Relaxed structures: HfZr2CN2

In HfZr2CN2, every Hf atom was replaced by V or Nb. Each began in the structure of HfZr2CN2, and the atoms and the lattice relaxed within its symmetry.

HfZr2CN2 (I4mm), relaxed in PBEsol (VASP):
{"group": "I4mm", "cell": {"a": 3.227, "c": 13.786}, "sites": [["C", "2a", 0, 0, 0.3353], ["Hf", "2a", 0, 0, 0.4977], ["N", "2a", 0, 0, 0.0019], ["N", "2a", 0, 0, 0.6628], ["Zr", "2a", 0, 0, 0.1693], ["Zr", "2a", 0, 0, 0.833]]}

VZr2CN2 (I4mm), spin-polarized, unstable to distortion according to a learned potential, relaxed in PBEsol (VASP):
{"group": "I4mm", "cell": {"a": 3.17, "c": 13.316}, "sites": [["C", "2a", 0, 0, 0.3395], ["N", "2a", 0, 0, 0.0012], ["N", "2a", 0, 0, 0.6596], ["V", "2a", 0, 0, 0.4953], ["Zr", "2a", 0, 0, 0.1639], ["Zr", "2a", 0, 0, 0.8405]]}

VZr2CN2 (I4mm), held on the lattice of HfZr2CN2, spin-polarized, relaxed in PBEsol (VASP):
{"group": "I4mm", "cell": {"a": 3.227, "c": 13.785}, "sites": [["C", "2a", 0, 0, 0.3388], ["N", "2a", 0, 0, 0.0014], ["N", "2a", 0, 0, 0.6598], ["V", "2a", 0, 0, 0.4951], ["Zr", "2a", 0, 0, 0.1625], ["Zr", "2a", 0, 0, 0.8424]]}
